Relaxed structures: MnAu2Ag6

In MnAu2Ag6, a fraction x of the Mn atoms was replaced by Fe. Every composition used one cell of 18 atoms with 2 of these sites, and the atoms and the lattice relaxed.

FeAu2Ag6 (P-1), spin-polarized, relaxed in PBEsol:
{"group": "P-1", "cell": {"a": 3.95, "b": 6.317, "c": 6.502, "alpha": 71.85, "beta": 72.41, "gamma": 89.96}, "sites": [["Ag", "2i", 0.1105, 0.6685, 0.779], ["Ag", "2i", 0.2212, 0.3317, 0.5577], ["Ag", "2i", 0.3344, 0.9991, 0.3309], ["Au", "2i", 0.4474, 0.6806, 0.1051], ["Fe", "1a", 0, 0, 0]]}
